Relaxed structures: Ti2CSn

In strained Ti2CSn, one Sn atom in 8 was replaced by Ge, In or Sb. All runs used one cell of 32 atoms, in which the atoms and the lattice normal to the strained plane relaxed.

Ge substituting for Sn in Ti2CSn (P63/mmc), under +1.6% of biaxial strain in the (0001) plane (on the ordered crystal's own axes), 1 in 8, relaxed in PBEsol:
{"group": "P-6m2", "cell": {"a": 6.38, "c": 13.404}, "sites": [["C", "2h", "1/3", "2/3", 0.2531], ["C", "6n", 0.3326, 0.1663, 0.2517], ["Ge", "1b", 0, 0, 0.5], ["Sn", "1e", "2/3", "1/3", 0], ["Sn", "3j", 0.1669, 0.3338, 0], ["Sn", "3k", 0.5008, 0.0017, 0.5], ["Ti", "2g", 0, 0, 0.1704], ["Ti", "2i", "2/3", "1/3", 0.332], ["Ti", "6n", 0.0012, 0.5006, 0.1709], ["Ti", "6n", 0.1648, 0.3296, 0.3343]]}

In substituting for Sn in Ti2CSn (P63/mmc), under +1.6% of biaxial strain in the (0001) plane (on the ordered crystal's own axes), 1 in 8, relaxed in PBEsol:
{"group": "P-6m2", "cell": {"a": 6.38, "c": 13.553}, "sites": [["C", "2h", "1/3", "2/3", 0.2495], ["C", "6n", 0.3338, 0.1669, 0.2494], ["In", "1b", 0, 0, 0.5], ["Sn", "1e", "2/3", "1/3", 0], ["Sn", "3j", 0.1666, 0.3332, 0], ["Sn", "3k", 0.0012, 0.5006, 0.5], ["Ti", "2g", 0, 0, 0.1687], ["Ti", "2i", "2/3", "1/3", 0.3302], ["Ti", "6n", 0.1664, 0.3328, 0.3292], ["Ti", "6n", 0.5001, 0.0003, 0.1688]]}

Sb substituting for Sn in Ti2CSn (P63/mmc), under +1.6% of biaxial strain in the (0001) plane (on the ordered crystal's own axes), 1 in 8, relaxed in PBEsol:
{"group": "P-6m2", "cell": {"a": 6.38, "c": 13.481}, "sites": [["C", "2h", "1/3", "2/3", 0.251], ["C", "6n", 0.333, 0.1665, 0.2507], ["Sb", "1b", 0, 0, 0.5], ["Sn", "1e", "2/3", "1/3", 0], ["Sn", "3j", 0.1667, 0.3335, 0], ["Sn", "3k", 0.5006, 0.0012, 0.5], ["Ti", "2g", 0, 0, 0.17], ["Ti", "2i", "2/3", "1/3", 0.3313], ["Ti", "6n", 0.0001, 0.5001, 0.17], ["Ti", "6n", 0.1667, 0.3335, 0.3319]]}
